Relaxed structures: Y2ScInN4

In Y2ScInN4, one In atom in 4 was replaced by Al, Ti or Cd. All runs used one cell of 32 atoms, in which the atoms and the lattice relaxed.

Y2ScInN4 (Pmm2), relaxed in r2SCAN+D3(BJ)-ATM:
{"group": "Pmm2", "cell": {"a": 3.344, "b": 4.782, "c": 6.631}, "sites": [["In", "1a", 0, 0, 0.4967], ["N", "1b", 0, 0.5, 0.0124], ["N", "1b", 0, 0.5, 0.4851], ["N", "1c", 0.5, 0, 0.2555], ["N", "1c", 0.5, 0, 0.7497], ["Sc", "1d", 0.5, 0.5, 0.2517], ["Y", "1a", 0, 0, 0.0079], ["Y", "1d", 0.5, 0.5, 0.741]]}

Al substituting for In in Y2ScInN4 (Pmm2), 1 in 4, relaxed in r2SCAN:
{"group": "Fmm2", "cell": {"a": 9.537, "b": 13.307, "c": 13.223}, "sites": [["Al", "4a", 0, 0, 0.2388], ["In", "4a", 0, 0, 0.7481], ["In", "8c", 0, 0.2478, 0.2495], ["N", "8b", 0.25, 0.25, 0.0067], ["N", "8b", 0.25, 0.25, 0.2426], ["N", "8c", 0, 0.118, 0.1333], ["N", "8c", 0, 0.1226, 0.3728], ["N", "8c", 0, 0.1243, 0.8739], ["N", "8c", 0, 0.1247, 0.6294], ["N", "8d", 0.2298, 0, 0.2422], ["N", "8d", 0.2498, 0, 0.5063], ["Sc", "16e", 0.2473, 0.1237, 0.1266], ["Y", "4a", 0, 0, 0.0024], ["Y", "4a", 0, 0, 0.5017], ["Y", "8c", 0, 0.2496, 0.005], ["Y", "16e", 0.2467, 0.1245, 0.3698]]}

Al substituting for In in Y2ScInN4 (Pmm2), 1 in 4, relaxed in PBEsol:
{"group": "Fmm2", "cell": {"a": 9.484, "b": 13.236, "c": 13.122}, "sites": [["Al", "4a", 0, 0, 0.2427], ["In", "4a", 0, 0, 0.7482], ["In", "8c", 0, 0.2475, 0.2494], ["N", "8b", 0.25, 0.25, 0.0064], ["N", "8b", 0.25, 0.25, 0.2426], ["N", "8c", 0, 0.1186, 0.1324], ["N", "8c", 0, 0.1207, 0.3721], ["N", "8c", 0, 0.1246, 0.875], ["N", "8c", 0, 0.1249, 0.6286], ["N", "8d", 0.2305, 0, 0.2424], ["N", "8d", 0.2499, 0, 0.5067], ["Sc", "16e", 0.2471, 0.1237, 0.1261], ["Y", "4a", 0, 0, 0.0032], ["Y", "4a", 0, 0, 0.5021], ["Y", "8c", 0, 0.2498, 0.0049], ["Y", "16e", 0.2474, 0.1246, 0.3696]]}

Al substituting for In in Y2ScInN4 (Pmm2), 1 in 4, relaxed in r2SCAN+D3(BJ)-ATM:
{"group": "Fmm2", "cell": {"a": 9.515, "b": 13.275, "c": 13.189}, "sites": [["Al", "4a", 0, 0, 0.2403], ["In", "4a", 0, 0, 0.7481], ["In", "8c", 0, 0.2478, 0.2494], ["N", "8b", 0.25, 0.25, 0.0065], ["N", "8b", 0.25, 0.25, 0.2425], ["N", "8c", 0, 0.1181, 0.1333], ["N", "8c", 0, 0.1219, 0.3721], ["N", "8c", 0, 0.1244, 0.874], ["N", "8c", 0, 0.1248, 0.6293], ["N", "8d", 0.2304, 0, 0.2422], ["N", "8d", 0.2499, 0, 0.5064], ["Sc", "16e", 0.2473, 0.1237, 0.1267], ["Y", "4a", 0, 0, 0.0027], ["Y", "4a", 0, 0, 0.5018], ["Y", "8c", 0, 0.2497, 0.005], ["Y", "16e", 0.247, 0.1245, 0.3698]]}

Ti substituting for In in Y2ScInN4 (Pmm2), 1 in 4, spin-polarized, relaxed in r2SCAN:
{"group": "Fmm2", "cell": {"a": 9.536, "b": 13.301, "c": 13.237}, "sites": [["In", "4a", 0, 0, 0.7479], ["In", "8c", 0, 0.2497, 0.2495], ["N", "8b", 0.25, 0.25, 0.0062], ["N", "8b", 0.25, 0.25, 0.2425], ["N", "8c", 0, 0.118, 0.1326], ["N", "8c", 0, 0.1198, 0.3701], ["N", "8c", 0, 0.1243, 0.8727], ["N", "8c", 0, 0.1245, 0.6299], ["N", "8d", 0.2274, 0, 0.2427], ["N", "8d", 0.2499, 0, 0.0065], ["Sc", "16e", 0.2459, 0.124, 0.1265], ["Ti", "4a", 0, 0, 0.2437], ["Y", "4a", 0, 0, 0.0011], ["Y", "4a", 0, 0, 0.5032], ["Y", "8c", 0, 0.2497, 0.5047], ["Y", "16e", 0.2472, 0.1248, 0.3709]]}

Ti substituting for In in Y2ScInN4 (Pmm2), 1 in 4, spin-polarized, relaxed in PBEsol:
{"group": "Fmm2", "cell": {"a": 9.476, "b": 13.221, "c": 13.136}, "sites": [["In", "4a", 0, 0, 0.7481], ["In", "8c", 0, 0.2494, 0.2497], ["N", "8b", 0.25, 0.25, 0.006], ["N", "8b", 0.25, 0.25, 0.2423], ["N", "8c", 0, 0.1176, 0.1321], ["N", "8c", 0, 0.1187, 0.3703], ["N", "8c", 0, 0.1245, 0.8736], ["N", "8c", 0, 0.1247, 0.6294], ["N", "8d", 0.2265, 0, 0.2426], ["N", "8d", 0.2499, 0, 0.0065], ["Sc", "16e", 0.2457, 0.1239, 0.1262], ["Ti", "4a", 0, 0, 0.2444], ["Y", "4a", 0, 0, 0.0008], ["Y", "4a", 0, 0, 0.5034], ["Y", "8c", 0, 0.2498, 0.5049], ["Y", "16e", 0.2473, 0.1249, 0.3709]]}

Ti substituting for In in Y2ScInN4 (Pmm2), 1 in 4, spin-polarized, relaxed in r2SCAN+D3(BJ)-ATM:
{"group": "Fmm2", "cell": {"a": 9.51, "b": 13.268, "c": 13.206}, "sites": [["In", "4a", 0, 0, 0.748], ["In", "8c", 0, 0.2496, 0.2495], ["N", "8b", 0.25, 0.25, 0.0062], ["N", "8b", 0.25, 0.25, 0.2424], ["N", "8c", 0, 0.1178, 0.1327], ["N", "8c", 0, 0.1199, 0.3702], ["N", "8c", 0, 0.1243, 0.8727], ["N", "8c", 0, 0.1246, 0.6299], ["N", "8d", 0.2277, 0, 0.2427], ["N", "8d", 0.25, 0, 0.0064], ["Sc", "16e", 0.2463, 0.124, 0.1265], ["Ti", "4a", 0, 0, 0.2434], ["Y", "4a", 0, 0, 0.001], ["Y", "4a", 0, 0, 0.5031], ["Y", "8c", 0, 0.2498, 0.5048], ["Y", "16e", 0.2473, 0.1249, 0.371]]}

Cd substituting for In in Y2ScInN4 (Pmm2), 1 in 4, spin-polarized, relaxed in r2SCAN:
{"group": "Fmm2", "cell": {"a": 9.594, "b": 13.436, "c": 13.294}, "sites": [["Cd", "4a", 0, 0, 0.2493], ["In", "4a", 0, 0, 0.7484], ["In", "8c", 0, 0.2499, 0.7482], ["N", "8b", 0.25, 0.25, 0.0061], ["N", "8b", 0.25, 0.25, 0.2425], ["N", "8c", 0, 0.1251, 0.8754], ["N", "8c", 0, 0.1253, 0.6272], ["N", "8c", 0, 0.1274, 0.1259], ["N", "8c", 0, 0.1278, 0.3777], ["N", "8d", 0.242, 0, 0.7421], ["N", "8d", 0.25, 0, 0.506], ["Sc", "16e", 0.2496, 0.125, 0.6258], ["Y", "4a", 0, 0, 0.0054], ["Y", "4a", 0, 0, 0.5034], ["Y", "8c", 0, 0.2499, 0.0036], ["Y", "16e", 0.2499, 0.1247, 0.3702]]}

Cd substituting for In in Y2ScInN4 (Pmm2), 1 in 4, spin-polarized, relaxed in PBEsol:
{"group": "Fmm2", "cell": {"a": 9.531, "b": 13.361, "c": 13.199}, "sites": [["Cd", "4a", 0, 0, 0.2493], ["In", "4a", 0, 0, 0.7485], ["In", "8c", 0, 0.2499, 0.7483], ["N", "8b", 0.25, 0.25, 0.0065], ["N", "8b", 0.25, 0.25, 0.2426], ["N", "8c", 0, 0.1251, 0.8766], ["N", "8c", 0, 0.1252, 0.6267], ["N", "8c", 0, 0.1271, 0.1257], ["N", "8c", 0, 0.1275, 0.3786], ["N", "8d", 0.2423, 0, 0.7423], ["N", "8d", 0.25, 0, 0.0063], ["Sc", "16e", 0.2498, 0.1249, 0.6251], ["Y", "4a", 0, 0, 0.0053], ["Y", "4a", 0, 0, 0.5033], ["Y", "8c", 0, 0.2499, 0.0036], ["Y", "16e", 0.2497, 0.1246, 0.3696]]}

Cd substituting for In in Y2ScInN4 (Pmm2), 1 in 4, spin-polarized, relaxed in r2SCAN+D3(BJ)-ATM:
{"group": "Fmm2", "cell": {"a": 9.57, "b": 13.406, "c": 13.261}, "sites": [["Cd", "4a", 0, 0, 0.2493], ["In", "4a", 0, 0, 0.7485], ["In", "8c", 0, 0.2498, 0.7482], ["N", "8b", 0.25, 0.25, 0.0061], ["N", "8b", 0.25, 0.25, 0.2425], ["N", "8c", 0, 0.1251, 0.8753], ["N", "8c", 0, 0.1253, 0.6273], ["N", "8c", 0, 0.1273, 0.126], ["N", "8c", 0, 0.1278, 0.3776], ["N", "8d", 0.2422, 0, 0.742], ["N", "8d", 0.25, 0, 0.506], ["Sc", "16e", 0.2497, 0.125, 0.6258], ["Y", "4a", 0, 0, 0.0054], ["Y", "4a", 0, 0, 0.5034], ["Y", "8c", 0, 0.2499, 0.0036], ["Y", "16e", 0.2498, 0.1247, 0.3702]]}
